Relaxed structures: WSiC2

In WSiC2, every C atom was replaced by Ge or Sn. Each began in the structure of WSiC2, and the atoms and the lattice relaxed within its symmetry.

WSiC2 (P-4m2), relaxed in PBEsol (VASP):
{"group": "P-4m2", "cell": {"a": 3.134, "c": 4.768}, "sites": [["C", "2g", 0, 0.5, 0.2713], ["Si", "1c", 0.5, 0.5, 0.5], ["W", "1a", 0, 0, 0]]}

WSiC2 (P-4m2), relaxed in LDA (GPAW):
{"group": "P-4m2", "cell": {"a": 3.113, "c": 4.727}, "sites": [["C", "2g", 0, 0.5, 0.27], ["Si", "1c", 0.5, 0.5, 0.5], ["W", "1a", 0, 0, 0]]}

WSiC2 (P-4m2), relaxed in PBE (CP2K):
{"group": "P-4m2", "cell": {"a": 3.149, "c": 4.789}, "sites": [["C", "2g", 0, 0.5, 0.2715], ["Si", "1c", 0.5, 0.5, 0.5], ["W", "1a", 0, 0, 0]]}

WSiGe2 (P-4m2), unstable to distortion according to a learned potential, relaxed in LDA (GPAW):
{"group": "P-4m2", "cell": {"a": 3.787, "c": 6.002}, "sites": [["Ge", "2g", 0, 0.5, 0.2568], ["Si", "1c", 0.5, 0.5, 0.5], ["W", "1a", 0, 0, 0]]}

WSiGe2 (P-4m2), unstable to distortion according to a learned potential, relaxed in r2SCAN (GPAW):
{"group": "P-4m2", "cell": {"a": 3.876, "c": 5.959}, "sites": [["Ge", "2g", 0, 0.5, 0.2569], ["Si", "1c", 0.5, 0.5, 0.5], ["W", "1a", 0, 0, 0]]}

WSiGe2 (P-4m2), unstable to distortion according to a learned potential, relaxed in PBE (CP2K):
{"group": "P-4m2", "cell": {"a": 3.894, "c": 6.043}, "sites": [["Ge", "2g", 0, 0.5, 0.257], ["Si", "1c", 0.5, 0.5, 0.5], ["W", "1a", 0, 0, 0]]}
